Relaxed structures: Fe6PtPd

In Fe6PtPd, one Pt atom in 4 was replaced by Ni, Ag or Pb. All runs used one cell of 32 atoms, in which the atoms and the lattice relaxed.

Fe6PtPd (P4/mmm), spin-polarized, relaxed in PBE (VASP):
{"group": "P4/mmm", "cell": {"a": 5.26, "c": 3.756}, "sites": [["Fe", "2f", 0, 0.5, 0], ["Fe", "4k", 0.2495, 0.2495, 0.5], ["Pd", "1a", 0, 0, 0], ["Pt", "1c", 0.5, 0.5, 0]]}

Ni substituting for Pt in Fe6PtPd (P4/mmm), 1 in 4, spin-polarized, relaxed in PBE (VASP):
{"group": "I4/mmm", "cell": {"a": 10.564, "c": 7.345}, "sites": [["Fe", "8i", 0, 0.2487, 0], ["Fe", "8j", 0, 0.2464, 0.5], ["Fe", "16k", 0.1257, 0.3743, 0.25], ["Fe", "16m", 0.1226, 0.1226, 0.2579], ["Ni", "2b", 0, 0, 0.5], ["Pd", "8h", 0.2483, 0.2483, 0], ["Pt", "2a", 0, 0, 0], ["Pt", "4c", 0, 0.5, 0]]}

Ag substituting for Pt in Fe6PtPd (P4/mmm), 1 in 4, spin-polarized, relaxed in PBE (VASP):
{"group": "I4/mmm", "cell": {"a": 10.565, "c": 7.466}, "sites": [["Ag", "2a", 0, 0, 0], ["Fe", "8i", 0, 0.2512, 0], ["Fe", "8j", 0, 0.251, 0.5], ["Fe", "16k", 0.125, 0.375, 0.25], ["Fe", "16m", 0.1259, 0.1259, 0.2528], ["Pd", "8h", 0.2485, 0.2485, 0], ["Pt", "2b", 0, 0, 0.5], ["Pt", "4c", 0, 0.5, 0]]}

Pb substituting for Pt in Fe6PtPd (P4/mmm), 1 in 4, spin-polarized, relaxed in PBE (VASP):
{"group": "I4/mmm", "cell": {"a": 10.586, "c": 7.51}, "sites": [["Fe", "8i", 0, 0.2519, 0], ["Fe", "8j", 0, 0.2554, 0.5], ["Fe", "16k", 0.1246, 0.3754, 0.25], ["Fe", "16m", 0.1284, 0.1284, 0.2409], ["Pb", "2b", 0, 0, 0.5], ["Pd", "8h", 0.2467, 0.2467, 0.5], ["Pt", "2a", 0, 0, 0], ["Pt", "4c", 0, 0.5, 0]]}
